Relaxed structures: RbGaSbH

In RbGaSbH, one Sb atom in 9 was replaced by Si, Te or Bi. All runs used one cell of 36 atoms, in which the atoms and the lattice relaxed.

Si substituting for Sb in RbGaSbH (P3m1), 1 in 9, relaxed in r2SCAN (our DFT code):
{"group": "R3m", "cell": {"a": 13.017, "c": 19.138}, "sites": [["Ga", "9b", 0.2012, 0.1006, 0.0293], ["Ga", "9b", 0.2214, 0.4429, 0.3587], ["Ga", "9b", 0.2219, 0.111, 0.3616], ["H", "9b", 0.2154, 0.1077, 0.9441], ["H", "9b", 0.2199, 0.11, 0.2768], ["H", "9b", 0.2212, 0.4425, 0.2739], ["Rb", "9b", 0.1051, 0.5526, 0.2242], ["Rb", "9b", 0.1091, 0.2182, 0.2185], ["Rb", "9b", 0.1095, 0.5548, 0.5551], ["Sb", "3a", 0, 0, 0.4117], ["Sb", "3a", 0, 0, 0.7401], ["Sb", "18c", 0.0031, 0.335, 0.7413], ["Si", "3a", 0, 0, 0.0802]]}

Si substituting for Sb in RbGaSbH (P3m1), 1 in 9, relaxed in PBEsol (VASP):
{"group": "R3m", "cell": {"a": 12.931, "c": 18.899}, "sites": [["Ga", "9b", 0.2009, 0.1004, 0.0294], ["Ga", "9b", 0.2215, 0.443, 0.3584], ["Ga", "9b", 0.2217, 0.1109, 0.3617], ["H", "9b", 0.2152, 0.1076, 0.9427], ["H", "9b", 0.2196, 0.1098, 0.2753], ["H", "9b", 0.2214, 0.4428, 0.272], ["Rb", "9b", 0.1046, 0.5523, 0.2248], ["Rb", "9b", 0.1092, 0.2183, 0.2186], ["Rb", "9b", 0.1093, 0.5546, 0.5558], ["Sb", "3a", 0, 0, 0.4135], ["Sb", "3a", 0, 0, 0.7414], ["Sb", "18c", 0.0034, 0.3349, 0.7422], ["Si", "3a", 0, 0, 0.0818]]}

Te substituting for Sb in RbGaSbH (P3m1), 1 in 9, relaxed in r2SCAN (our DFT code):
{"group": "R3m", "cell": {"a": 13.354, "c": 18.649}, "sites": [["Ga", "9b", 0.2164, 0.4327, 0.6964], ["Ga", "9b", 0.2215, 0.1107, 0.3608], ["Ga", "9b", 0.2217, 0.1108, 0.6956], ["H", "9b", 0.221, 0.1105, 0.9429], ["H", "9b", 0.2219, 0.4438, 0.2749], ["H", "9b", 0.2219, 0.4439, 0.94], ["Rb", "9b", 0.1102, 0.2203, 0.556], ["Rb", "9b", 0.1109, 0.5555, 0.8892], ["Rb", "9b", 0.1109, 0.2218, 0.8898], ["Sb", "3a", 0, 0, 0.4069], ["Sb", "3a", 0, 0, 0.7419], ["Sb", "18c", 0.0011, 0.3317, 0.4089], ["Te", "3a", 0, 0, 0.0676]]}

Te substituting for Sb in RbGaSbH (P3m1), 1 in 9, relaxed in PBEsol (VASP):
{"group": "R3m", "cell": {"a": 13.26, "c": 18.41}, "sites": [["Ga", "9b", 0.2166, 0.4332, 0.6964], ["Ga", "9b", 0.2213, 0.1106, 0.3606], ["Ga", "9b", 0.2215, 0.1108, 0.6955], ["H", "9b", 0.2205, 0.1102, 0.9412], ["H", "9b", 0.2219, 0.4438, 0.2732], ["H", "9b", 0.2221, 0.4442, 0.9382], ["Rb", "9b", 0.1103, 0.2206, 0.5569], ["Rb", "9b", 0.1106, 0.5553, 0.8897], ["Rb", "9b", 0.1111, 0.2221, 0.8902], ["Sb", "3a", 0, 0, 0.4083], ["Sb", "3a", 0, 0, 0.7431], ["Sb", "18c", 0.001, 0.3314, 0.4101], ["Te", "3a", 0, 0, 0.0684]]}

Bi substituting for Sb in RbGaSbH (P3m1), 1 in 9, relaxed in r2SCAN (our DFT code):
{"group": "R3m", "cell": {"a": 13.226, "c": 18.891}, "sites": [["Bi", "3a", 0, 0, 0.0785], ["Ga", "9b", 0.2206, 0.4413, 0.6934], ["Ga", "9b", 0.2215, 0.1108, 0.6951], ["Ga", "9b", 0.2222, 0.4444, 0.0276], ["H", "9b", 0.22, 0.11, 0.609], ["H", "9b", 0.2212, 0.4423, 0.6074], ["H", "9b", 0.2218, 0.1109, 0.2748], ["Rb", "9b", 0.1081, 0.554, 0.8911], ["Rb", "9b", 0.1106, 0.2212, 0.555], ["Rb", "9b", 0.111, 0.5555, 0.5562], ["Sb", "3a", 0, 0, 0.4079], ["Sb", "3a", 0, 0, 0.743], ["Sb", "18c", 0.0004, 0.3335, 0.4081]]}

Bi substituting for Sb in RbGaSbH (P3m1), 1 in 9, relaxed in PBEsol (VASP):
{"group": "R3m", "cell": {"a": 13.143, "c": 18.623}, "sites": [["Bi", "3a", 0, 0, 0.0796], ["Ga", "9b", 0.2207, 0.4413, 0.6933], ["Ga", "9b", 0.2215, 0.1107, 0.695], ["Ga", "9b", 0.2222, 0.4444, 0.0275], ["H", "9b", 0.2199, 0.11, 0.6072], ["H", "9b", 0.2212, 0.4425, 0.6055], ["H", "9b", 0.2217, 0.1109, 0.273], ["Rb", "9b", 0.108, 0.554, 0.8918], ["Rb", "9b", 0.1106, 0.2212, 0.5557], ["Rb", "9b", 0.1109, 0.5555, 0.5569], ["Sb", "3a", 0, 0, 0.4091], ["Sb", "3a", 0, 0, 0.7443], ["Sb", "18c", 0.0004, 0.3335, 0.4093]]}
